Relaxed structures: Mg2LaCu

In Mg2LaCu, every Mg atom was replaced by Al, Zn or Ag. Each began in the structure of Mg2LaCu, and the atoms and the lattice relaxed within its symmetry.

Mg2LaCu (F-43m), relaxed in PBEsol (our DFT code):
{"group": "F-43m", "cell": {"a": 7.064}, "sites": [["Cu", "4d", 0.25, 0.25, 0.75], ["La", "4a", 0, 0, 0], ["Mg", "4b", 0, 0, 0.5], ["Mg", "4c", 0.25, 0.25, 0.25]]}

Mg2LaCu (F-43m), relaxed in LDA (VASP):
{"group": "F-43m", "cell": {"a": 6.98}, "sites": [["Cu", "4d", 0.25, 0.25, 0.75], ["La", "4a", 0, 0, 0], ["Mg", "4b", 0, 0, 0.5], ["Mg", "4c", 0.25, 0.25, 0.25]]}

Mg2LaCu (F-43m), relaxed in LAK (VASP):
{"group": "F-43m", "cell": {"a": 7.254}, "sites": [["Cu", "4d", 0.25, 0.25, 0.75], ["La", "4a", 0, 0, 0], ["Mg", "4b", 0, 0, 0.5], ["Mg", "4c", 0.25, 0.25, 0.25]]}

Al2LaCu (F-43m), unstable to distortion according to a learned potential, relaxed in PBEsol (our DFT code):
{"group": "F-43m", "cell": {"a": 6.763}, "sites": [["Al", "4b", 0, 0, 0.5], ["Al", "4c", 0.25, 0.25, 0.25], ["Cu", "4d", 0.25, 0.25, 0.75], ["La", "4a", 0, 0, 0]]}

Al2LaCu (F-43m), unstable to distortion according to a learned potential, relaxed in LDA (VASP):
{"group": "F-43m", "cell": {"a": 6.709}, "sites": [["Al", "4b", 0, 0, 0.5], ["Al", "4c", 0.25, 0.25, 0.25], ["Cu", "4d", 0.25, 0.25, 0.75], ["La", "4a", 0, 0, 0]]}

Al2LaCu (F-43m), unstable to distortion according to a learned potential, relaxed in LAK (VASP):
{"group": "F-43m", "cell": {"a": 6.905}, "sites": [["Al", "4b", 0, 0, 0.5], ["Al", "4c", 0.25, 0.25, 0.25], ["Cu", "4d", 0.25, 0.25, 0.75], ["La", "4a", 0, 0, 0]]}

Zn2LaCu (F-43m), unstable to distortion according to a learned potential, relaxed in PBEsol (our DFT code):
{"group": "F-43m", "cell": {"a": 6.681}, "sites": [["Cu", "4d", 0.25, 0.25, 0.75], ["La", "4a", 0, 0, 0], ["Zn", "4b", 0, 0, 0.5], ["Zn", "4c", 0.25, 0.25, 0.25]]}

Zn2LaCu (F-43m), unstable to distortion according to a learned potential, relaxed in LDA (VASP):
{"group": "F-43m", "cell": {"a": 6.608}, "sites": [["Cu", "4d", 0.25, 0.25, 0.75], ["La", "4a", 0, 0, 0], ["Zn", "4b", 0, 0, 0.5], ["Zn", "4c", 0.25, 0.25, 0.25]]}

Zn2LaCu (F-43m), unstable to distortion according to a learned potential, relaxed in LAK (VASP):
{"group": "F-43m", "cell": {"a": 6.906}, "sites": [["Cu", "4d", 0.25, 0.25, 0.75], ["La", "4a", 0, 0, 0], ["Zn", "4b", 0, 0, 0.5], ["Zn", "4c", 0.25, 0.25, 0.25]]}

Ag2LaCu (F-43m), unstable to distortion according to a learned potential, relaxed in PBEsol (our DFT code):
{"group": "F-43m", "cell": {"a": 6.886}, "sites": [["Ag", "4b", 0, 0, 0.5], ["Ag", "4c", 0.25, 0.25, 0.25], ["Cu", "4d", 0.25, 0.25, 0.75], ["La", "4a", 0, 0, 0]]}

Ag2LaCu (F-43m), unstable to distortion according to a learned potential, relaxed in LDA (VASP):
{"group": "F-43m", "cell": {"a": 6.806}, "sites": [["Ag", "4b", 0, 0, 0.5], ["Ag", "4c", 0.25, 0.25, 0.25], ["Cu", "4d", 0.25, 0.25, 0.75], ["La", "4a", 0, 0, 0]]}

Ag2LaCu (F-43m), unstable to distortion according to a learned potential, relaxed in LAK (VASP):
{"group": "F-43m", "cell": {"a": 7.197}, "sites": [["Ag", "4b", 0, 0, 0.5], ["Ag", "4c", 0.25, 0.25, 0.25], ["Cu", "4d", 0.25, 0.25, 0.75], ["La", "4a", 0, 0, 0]]}

Al2LaCu (F-43m), held on the lattice of Mg2LaCu, relaxed in r2SCAN (our DFT code):
{"group": "F-43m", "cell": {"a": 7.143}, "sites": [["Al", "4b", 0, 0, 0.5], ["Al", "4c", 0.25, 0.25, 0.25], ["Cu", "4d", 0.25, 0.25, 0.75], ["La", "4a", 0, 0, 0]]}

Al2LaCu (F-43m), held on the lattice of Mg2LaCu, relaxed in PBEsol (our DFT code):
{"group": "F-43m", "cell": {"a": 7.064}, "sites": [["Al", "4b", 0, 0, 0.5], ["Al", "4c", 0.25, 0.25, 0.25], ["Cu", "4d", 0.25, 0.25, 0.75], ["La", "4a", 0, 0, 0]]}

Al2LaCu (F-43m), held on the lattice of Mg2LaCu, relaxed in LDA (VASP):
{"group": "F-43m", "cell": {"a": 6.98}, "sites": [["Al", "4b", 0, 0, 0.5], ["Al", "4c", 0.25, 0.25, 0.25], ["Cu", "4d", 0.25, 0.25, 0.75], ["La", "4a", 0, 0, 0]]}

Al2LaCu (F-43m), held on the lattice of Mg2LaCu, relaxed in LAK (VASP):
{"group": "F-43m", "cell": {"a": 7.254}, "sites": [["Al", "4b", 0, 0, 0.5], ["Al", "4c", 0.25, 0.25, 0.25], ["Cu", "4d", 0.25, 0.25, 0.75], ["La", "4a", 0, 0, 0]]}
